Relaxed structures: In2PAs

The P and As atoms of In2PAs were arranged in different patterns on the sites that they share. All patterns used one cell of 12 atoms with 6 of these sites, and the atoms and the lattice relaxed.

In2PAs (Pm), relaxed in PBEsol (GPAW):
{"group": "Pm", "cell": {"a": 4.222, "b": 4.225, "c": 5.97, "beta": 90.01}, "sites": [["As", "1a", 0.5069, 0, 0.254], ["In", "1a", 0.0069, 0, 0.9957], ["In", "1b", 0.5068, 0.5, 0.5122], ["P", "1b", 0.0069, 0.5, 0.754]]}

In2PAs (Pm), Pm order with 56% unlike pairs, relaxed in PBEsol (GPAW):
{"group": "Pm", "cell": {"a": 7.311, "b": 4.225, "c": 10.337, "beta": 90.06}, "sites": [["As", "1a", 0.0028, 0, 0.7499], ["As", "1a", 0.664, 0, 0.0767], ["As", "1b", 0.8341, 0.5, 0.4137], ["In", "1a", 0.0071, 0, 0.0032], ["In", "1a", 0.3378, 0, 0.6588], ["In", "1a", 0.6594, 0, 0.33], ["In", "1b", 0.1736, 0.5, 0.3294], ["In", "1b", 0.4924, 0.5, 0.9897], ["In", "1b", 0.8272, 0.5, 0.6674], ["P", "1a", 0.3322, 0, 0.4124], ["P", "1b", 0.1692, 0.5, 0.0826], ["P", "1b", 0.4957, 0.5, 0.7428]]}
